Relaxed structures: PbSnO3

In PbSnO3, one O atom in 24 (site 1 of 3) was replaced by N, S or Cl. All runs used one cell of 40 atoms, in which the atoms and the lattice relaxed.

PbSnO3 (C2/c), relaxed in r2SCAN:
{"group": "C2/c", "cell": {"a": 9.95, "b": 5.773, "c": 9.984, "beta": 108.72}, "sites": [["O", "8f", 0.0942, 0.2169, 0.0944], ["O", "8f", 0.1409, 0.0145, 0.8504], ["O", "8f", 0.1469, 0.4848, 0.3633], ["Pb", "8f", 0.1309, 0.2254, 0.6309], ["Sn", "4c", 0.25, 0.25, 0], ["Sn", "4e", 0, 0.249, 0.25]]}

N substituting for O (site 1 of 3) in PbSnO3 (C2/c), 1 in 24, spin-polarized, relaxed in r2SCAN:
40
Lattice="0.0057 5.7765 0.0077 -9.9689 -0.0099 0.0344 1.7693 -2.8738 9.4473" pbc="T T T"
Sn -7.48 1.439 0.038
O -9.335 1.307 0.915
N -4.364 4.048 0.875
Pb -4.135 1.619 1.223
O -1.925 2.735 1.236
Pb -9.136 4.48 1.284
O -1.742 -0.173 1.427
O -6.879 0.014 1.419
O -6.946 2.861 1.425
Sn -0.808 1.448 2.36
Sn -5.81 4.341 2.404
O -4.784 2.728 3.302
O 0.317 0.005 3.364
O 0.243 2.883 3.389
Pb -7.479 1.586 3.484
Pb -2.462 4.491 3.512
O -4.707 -0.203 3.636
O -2.274 1.206 3.82
O -7.233 4.166 3.888
Sn 0.878 -1.429 4.725
Sn -4.109 1.448 4.751
O -1.005 -1.255 5.57
O -5.957 1.645 5.655
Pb -5.711 -1.554 5.938
Pb -0.695 1.339 5.955
O -3.52 3.022 6.005
O -8.494 0.041 6.114
O -3.486 0.167 6.25
O -8.509 2.945 6.169
Sn -2.404 -1.429 7.09
Sn -7.386 1.474 7.12
O -1.227 0.043 7.996
O -6.218 0.094 8.145
O -6.238 2.918 8.116
O -1.258 2.97 8.102
Pb 0.859 -1.43 8.21
Pb -4.13 1.263 8.265
O -3.825 -1.247 8.595
O 1.172 1.499 8.57
Sn -0.697 1.468 9.427

N substituting for O (site 1 of 3) in PbSnO3 (C2/c), 1 in 24, spin-polarized, relaxed in PBEsol:
40
Lattice="0.0056 5.7678 0.0098 -9.961 -0.0096 0.0287 1.7733 -2.8661 9.4337" pbc="T T T"
Sn -7.474 1.434 0.043
N -4.409 4.018 0.801
O -9.342 1.344 0.883
Pb -4.127 1.607 1.208
O -1.946 2.689 1.2
Pb -9.139 4.454 1.294
O -1.706 -0.213 1.448
O -6.999 2.951 1.367
O -6.827 0.113 1.495
Sn -0.805 1.446 2.36
Sn -5.785 4.344 2.383
O -4.836 2.657 3.255
O 0.209 2.96 3.328
O 0.368 0.071 3.384
Pb -7.452 1.596 3.481
Pb -2.441 4.445 3.52
O -4.681 -0.28 3.715
O -2.271 1.181 3.823
O -7.208 4.195 3.893
Sn 0.884 -1.413 4.722
Sn -4.105 1.451 4.749
O -1.025 -1.249 5.525
O -5.98 1.608 5.609
Pb -5.693 -1.478 5.889
Pb -0.678 1.367 5.949
O -3.533 3.068 5.943
O -8.5 0.028 6.136
O -8.531 2.919 6.157
O -3.496 0.203 6.292
Sn -2.397 -1.425 7.074
Sn -7.371 1.484 7.111
O -1.197 0.035 7.966
O -1.237 2.946 8.047
O -6.188 0.045 8.073
Pb 0.863 -1.322 8.221
O -6.152 2.829 8.158
Pb -4.134 1.245 8.315
O -3.799 -1.249 8.603
O 1.191 1.379 8.587
Sn -0.713 1.479 9.42

N substituting for O (site 1 of 3) in PbSnO3 (C2/c), 1 in 24, spin-polarized, relaxed in r2SCAN+rVV10:
40
Lattice="0.0066 5.75 0.0098 -9.9389 -0.0114 0.03 1.7676 -2.8569 9.4115" pbc="T T T"
Sn -7.455 1.435 0.036
O -9.308 1.353 0.901
N -4.356 4.028 0.86
Pb -4.12 1.594 1.213
O -1.926 2.711 1.22
Pb -9.105 4.418 1.28
O -1.72 -0.182 1.422
O -6.839 0.053 1.438
O -6.945 2.886 1.401
Sn -0.803 1.44 2.35
Sn -5.788 4.322 2.392
O -4.787 2.699 3.28
O 0.333 0.038 3.368
O 0.222 2.912 3.351
Pb -7.447 1.561 3.477
Pb -2.445 4.447 3.502
O -4.691 -0.223 3.644
O -2.268 1.204 3.803
O -7.208 4.177 3.876
Sn 0.876 -1.416 4.709
Sn -4.095 1.443 4.733
O -1.01 -1.264 5.537
O -5.943 1.607 5.623
Pb -5.688 -1.497 5.899
Pb -0.688 1.363 5.931
O -3.511 3.006 5.983
O -8.462 0.025 6.103
O -8.496 2.908 6.13
O -3.484 0.163 6.234
Sn -2.394 -1.42 7.063
Sn -7.359 1.475 7.091
O -1.213 0.037 7.963
O -6.186 0.081 8.092
O -6.205 2.884 8.103
O -1.249 2.943 8.057
Pb 0.868 -1.361 8.193
Pb -4.115 1.284 8.24
O 1.179 1.42 8.546
O -3.803 -1.256 8.571
Sn -0.694 1.468 9.392

N substituting for O (site 1 of 3) in PbSnO3 (C2/c), 1 in 24, spin-polarized, relaxed in HSE06:
40
Lattice="0.0053 5.777 0.0048 -9.9563 -0.0091 0.0446 1.7577 -2.879 9.4404" pbc="T T T"
Sn -7.474 1.434 0.044
O -9.318 1.267 0.942
N -4.352 4.054 0.891
Pb -4.134 1.634 1.235
O -1.917 2.756 1.257
Pb -9.125 4.517 1.292
O -1.762 -0.155 1.419
O -6.89 -0.034 1.386
O -6.904 2.815 1.442
Sn -0.813 1.45 2.361
Sn -5.807 4.342 2.409
O 0.285 -0.037 3.345
O -4.759 2.749 3.316
O 0.255 2.838 3.419
Pb -7.479 1.611 3.487
Pb -2.469 4.516 3.5
O -4.708 -0.173 3.6
O -2.275 1.203 3.816
O -7.236 4.134 3.872
Sn 0.874 -1.435 4.72
Sn -4.106 1.447 4.749
O -0.992 -1.233 5.588
O -5.941 1.673 5.671
Pb -5.714 -1.616 5.959
Pb -0.707 1.285 5.955
O -3.513 3.026 5.996
O -8.482 0.064 6.088
O -3.471 0.171 6.238
O -8.473 2.971 6.177
Sn -2.407 -1.437 7.087
Sn -7.383 1.461 7.12
O -1.256 0.054 7.998
O -6.271 2.952 8.094
O -1.273 2.982 8.119
Pb 0.854 -1.535 8.195
O -6.229 0.115 8.179
Pb -4.12 1.211 8.262
O 1.148 1.59 8.543
O -3.843 -1.23 8.575
Sn -0.705 1.456 9.421

S substituting for O (site 1 of 3) in PbSnO3 (C2/c), 1 in 24, relaxed in r2SCAN:
40
Lattice="-0.0044 5.7623 0.0035 -10.175 0.0077 0.1692 1.6835 -2.8767 9.5024" pbc="T T T"
Sn -7.604 1.489 0.161
S -4.514 4.237 0.888
O -9.467 1.332 1.118
O -1.917 2.632 1.1
Pb -4.204 1.527 1.341
O -1.632 -0.242 1.441
Pb -9.339 4.545 1.404
O -7.194 2.933 1.575
O -7.033 0.136 1.68
Sn -0.838 1.461 2.355
Sn -6.137 4.318 2.689
O 0.11 2.963 3.377
O 0.254 0.109 3.491
O -5.116 2.655 3.458
Pb -7.753 1.508 3.597
Pb -2.579 4.516 3.56
O -2.483 1.201 3.711
O -4.914 -0.247 3.822
O -7.531 4.35 4.131
Sn 0.776 -1.433 4.783
Sn -4.258 1.45 4.826
O -1.128 -1.279 5.594
O -6.101 1.314 5.892
Pb -0.777 1.346 5.947
Pb -5.84 -1.212 6.099
O -3.585 2.906 6.125
O -3.627 0.021 6.224
O -8.819 0.041 6.331
O -8.807 2.891 6.307
Sn -2.497 -1.421 7.191
Sn -7.636 1.488 7.257
O -1.281 0.073 7.993
Pb -4.459 1.568 8.117
O -1.258 2.987 8.144
O -6.545 -0.037 8.247
Pb 0.864 -1.353 8.278
O -6.534 2.841 8.401
O 1.198 1.398 8.625
O -3.985 -1.485 8.723
Sn -0.638 1.453 9.413

S substituting for O (site 1 of 3) in PbSnO3 (C2/c), 1 in 24, relaxed in PBEsol:
40
Lattice="-0.0053 5.7553 0.0043 -10.1634 0.0094 0.162 1.6887 -2.8723 9.4981" pbc="T T T"
Sn -7.594 1.503 0.162
S -4.529 4.168 0.858
O -9.474 1.343 1.077
O -1.944 2.594 1.083
Pb -4.194 1.474 1.344
Pb -9.321 4.539 1.431
O -1.633 -0.266 1.468
O -7.232 2.963 1.58
O -7.011 0.167 1.694
Sn -0.832 1.462 2.355
Sn -6.122 4.321 2.685
O 0.112 3.003 3.335
O -5.121 2.609 3.411
O 0.294 0.139 3.492
Pb -2.578 4.48 3.545
Pb -7.721 1.536 3.621
O -2.463 1.188 3.722
O -4.861 -0.282 3.827
O -7.5 4.336 4.155
Sn 0.776 -1.422 4.786
Sn -4.247 1.448 4.818
O -1.148 -1.272 5.562
O -6.119 1.324 5.843
Pb -0.776 1.358 5.938
Pb -5.82 -1.221 6.114
O -3.612 2.939 6.105
O -8.821 0.036 6.344
O -3.636 0.053 6.26
O -8.838 2.868 6.294
Sn -2.487 -1.41 7.188
Sn -7.625 1.495 7.247
O -1.247 0.073 7.97
Pb -4.453 1.596 8.103
O -1.241 2.978 8.122
O -6.487 -0.008 8.223
Pb 0.873 -1.335 8.29
O -6.519 2.88 8.35
O -3.959 -1.503 8.737
O 1.227 1.358 8.654
Sn -0.631 1.452 9.41

S substituting for O (site 1 of 3) in PbSnO3 (C2/c), 1 in 24, relaxed in r2SCAN+rVV10:
40
Lattice="-0.0051 5.7384 0.004 -10.1395 0.0089 0.1641 1.6822 -2.8642 9.4711" pbc="T T T"
Sn -7.576 1.484 0.16
S -4.5 4.208 0.88
O -9.437 1.344 1.103
O -1.911 2.618 1.092
Pb -4.185 1.499 1.338
O -1.631 -0.242 1.439
Pb -9.303 4.503 1.403
O -7.179 2.937 1.562
O -6.998 0.148 1.675
Sn -0.833 1.454 2.348
Sn -6.113 4.302 2.677
O -5.104 2.638 3.44
O 0.101 2.97 3.355
O 0.261 0.121 3.485
Pb -2.569 4.474 3.547
Pb -7.716 1.497 3.603
O -2.469 1.201 3.7
O -4.886 -0.25 3.804
O -7.502 4.349 4.118
Sn 0.773 -1.422 4.77
Sn -4.24 1.442 4.808
O -1.128 -1.277 5.571
O -6.083 1.317 5.857
Pb -0.781 1.353 5.924
Pb -5.821 -1.226 6.081
O -3.574 2.903 6.097
O -3.613 0.027 6.207
O -8.786 0.042 6.308
O -8.776 2.877 6.275
Sn -2.485 -1.412 7.168
Sn -7.606 1.484 7.227
O -1.272 0.076 7.962
Pb -4.437 1.553 8.091
O -1.253 2.973 8.115
O -6.515 -0.032 8.214
Pb 0.876 -1.347 8.261
O -6.509 2.84 8.36
O 1.203 1.387 8.601
O -3.967 -1.472 8.695
Sn -0.632 1.447 9.381

S substituting for O (site 1 of 3) in PbSnO3 (C2/c), 1 in 24, relaxed in HSE06:
40
Lattice="-0.004 5.7574 0.003 -10.1654 0.0069 0.178 1.6732 -2.8751 9.4874" pbc="T T T"
Sn -7.595 1.485 0.16
S -4.499 4.254 0.904
O -1.913 2.633 1.102
O -9.441 1.312 1.152
Pb -4.215 1.55 1.335
O -1.617 -0.245 1.434
Pb -9.339 4.572 1.396
O -7.16 2.912 1.575
O -7.022 0.127 1.676
Sn -0.845 1.462 2.352
Sn -6.138 4.313 2.693
O 0.103 2.939 3.391
O 0.234 0.101 3.492
O -5.105 2.665 3.469
Pb -2.586 4.533 3.546
Pb -7.766 1.507 3.562
O -2.495 1.194 3.697
O -4.929 -0.24 3.827
O -7.536 4.337 4.122
Sn 0.771 -1.441 4.772
Sn -4.259 1.452 4.824
O -1.123 -1.267 5.595
O -6.087 1.304 5.914
Pb -0.773 1.31 5.927
Pb -5.834 -1.188 6.087
O -3.576 2.885 6.13
O -3.625 0.01 6.207
O -8.818 0.042 6.327
O -8.793 2.899 6.317
Sn -2.5 -1.427 7.179
Sn -7.637 1.485 7.254
O -1.291 0.073 7.985
Pb -4.465 1.569 8.107
O -1.263 2.997 8.148
O -6.558 -0.047 8.245
Pb 0.842 -1.358 8.251
O -6.534 2.819 8.414
O 1.186 1.41 8.607
O -3.993 -1.486 8.705
Sn -0.645 1.451 9.396

Cl substituting for O (site 1 of 3) in PbSnO3 (C2/c), 1 in 24, relaxed in r2SCAN:
40
Lattice="0.009 5.7932 0.0036 -10.2465 -0.0156 0.1811 1.6785 -2.8879 9.5724" pbc="T T T"
Sn -7.644 1.444 0.185
Cl -4.552 4.367 0.89
O -9.543 1.269 1.148
O -1.941 2.833 1.3
O -1.896 -0.06 1.357
Pb -9.325 4.522 1.448
O -7.191 -0.053 1.615
Pb -4.036 1.487 1.559
O -7.18 2.841 1.669
Sn -0.834 1.449 2.363
Sn -6.21 4.332 2.786
O 0.209 -0.054 3.402
O 0.232 2.815 3.487
O -4.936 2.86 3.488
O -4.95 -0.056 3.59
Pb -7.898 1.541 3.624
O -2.525 1.284 3.663
Pb -2.605 4.529 3.671
O -7.576 4.164 4.23
Sn 0.778 4.335 4.832
Sn -4.304 1.462 4.851
O -1.125 -1.285 5.653
O -6.088 1.601 5.993
Pb -0.864 1.294 6.054
O -3.625 2.978 6.13
O -3.559 0.072 6.195
Pb -5.878 -1.657 6.325
O -8.908 0.054 6.345
O -8.873 2.932 6.43
Sn -2.526 -1.461 7.267
Sn -7.714 1.433 7.303
O -1.321 0.066 8.112
Pb -4.535 1.241 8.102
O -1.279 2.936 8.17
Pb 0.88 -1.561 8.283
O -6.617 2.965 8.33
O -6.609 0.031 8.377
O -4.124 -1.294 8.665
O 1.231 1.607 8.692
Sn -0.589 1.436 9.471

Cl substituting for O (site 1 of 3) in PbSnO3 (C2/c), 1 in 24, relaxed in PBEsol:
40
Lattice="0.0071 5.7821 0.005 -10.2246 -0.0122 0.1653 1.6905 -2.8807 9.5624" pbc="T T T"
Sn -7.625 1.446 0.173
Cl -4.567 4.347 0.857
O -9.548 1.277 1.09
O -1.969 2.819 1.296
O -1.918 -0.081 1.393
Pb -4.054 1.469 1.512
Pb -9.305 4.495 1.451
O -7.192 -0.029 1.645
O -7.202 2.854 1.672
Sn -0.832 1.453 2.356
Sn -6.198 4.319 2.781
O 0.269 -0.023 3.392
O -4.896 -0.06 3.54
O 0.26 2.835 3.451
O -4.889 2.859 3.452
Pb -7.876 1.503 3.632
Pb -2.619 4.516 3.617
O -2.48 1.275 3.694
O -7.519 4.2 4.275
Sn 0.77 -1.453 4.827
Sn -4.281 1.458 4.83
O -1.135 -1.271 5.622
Pb -0.855 1.31 6.024
O -6.076 1.571 5.951
O -3.594 0.035 6.19
O -3.617 2.935 6.168
Pb -5.841 -1.589 6.307
O -8.908 0.061 6.339
O -8.882 2.92 6.419
Sn -2.51 -1.452 7.259
Sn -7.688 1.439 7.277
O -1.29 0.073 8.082
Pb -4.523 1.31 8.06
O -1.242 2.946 8.163
Pb 0.893 -1.525 8.276
O -6.572 0 8.311
O -6.553 2.94 8.301
O -4.062 -1.319 8.713
O 1.269 1.598 8.714
Sn -0.573 1.439 9.454

Cl substituting for O (site 1 of 3) in PbSnO3 (C2/c), 1 in 24, relaxed in r2SCAN+rVV10:
40
Lattice="0.0078 5.7682 0.0042 -10.1984 -0.0135 0.166 1.6846 -2.8749 9.5364" pbc="T T T"
Sn -7.603 1.44 0.171
Cl -4.534 4.339 0.875
O -9.505 1.279 1.113
O -1.937 2.815 1.286
O -1.89 -0.067 1.361
Pb -9.281 4.478 1.431
Pb -4.042 1.471 1.512
O -7.155 -0.042 1.608
O -7.152 2.836 1.653
Sn -0.83 1.444 2.353
Sn -6.18 4.31 2.766
O 0.23 -0.039 3.391
O -4.904 2.847 3.464
O 0.235 2.815 3.466
O -4.915 -0.058 3.56
Pb -7.85 1.507 3.615
Pb -2.59 4.494 3.637
O -2.488 1.277 3.674
O -7.526 4.176 4.224
Sn 0.766 -1.45 4.814
Sn -4.273 1.453 4.821
O -1.124 -1.289 5.624
O -6.061 1.574 5.941
Pb -0.854 1.323 6.015
O -3.602 2.944 6.126
O -3.568 0.05 6.174
Pb -5.847 -1.597 6.271
O -8.861 0.054 6.311
O -8.838 2.914 6.393
Sn -2.508 -1.447 7.241
Sn -7.665 1.434 7.258
O -1.302 0.068 8.074
Pb -4.503 1.298 8.059
O -1.26 2.929 8.141
Pb 0.891 -1.523 8.261
O -6.558 0.018 8.313
O -6.557 2.943 8.281
O -4.062 -1.316 8.674
O 1.252 1.582 8.669
Sn -0.572 1.434 9.429

Cl substituting for O (site 1 of 3) in PbSnO3 (C2/c), 1 in 24, relaxed in HSE06:
40
Lattice="0.0101 5.7921 0.0016 -10.2505 -0.0177 0.2005 1.6603 -2.8902 9.5649" pbc="T T T"
Sn -7.653 1.443 0.2
Cl -4.538 4.372 0.911
O -9.539 1.247 1.192
O -1.886 -0.057 1.349
O -1.931 2.828 1.297
Pb -9.328 4.562 1.464
O -7.189 -0.066 1.603
Pb -4.02 1.495 1.596
O -7.168 2.826 1.672
Sn -0.838 1.448 2.364
Sn -6.218 4.336 2.796
O 0.177 -0.073 3.399
O 0.221 2.794 3.499
O -4.96 2.856 3.507
O -4.973 -0.052 3.608
O -2.546 1.281 3.64
Pb -7.913 1.58 3.614
Pb -2.614 4.552 3.691
O -7.608 4.134 4.207
Sn 0.773 4.332 4.822
Sn -4.323 1.463 4.863
O -1.121 -1.271 5.653
O -6.091 1.611 6.031
Pb -0.879 1.252 6.061
O -3.628 2.987 6.117
O -3.542 0.084 6.185
O -8.919 0.058 6.345
Pb -5.881 -1.706 6.363
O -8.867 2.943 6.443
Sn -2.535 -1.471 7.264
Sn -7.733 1.424 7.316
O -1.35 0.07 8.111
Pb -4.55 1.18 8.114
O -1.298 2.941 8.174
Pb 0.861 -1.602 8.269
O -6.653 2.971 8.345
O -6.636 0.039 8.401
O -4.174 -1.279 8.62
O 1.203 1.627 8.67
Sn -0.603 1.428 9.469
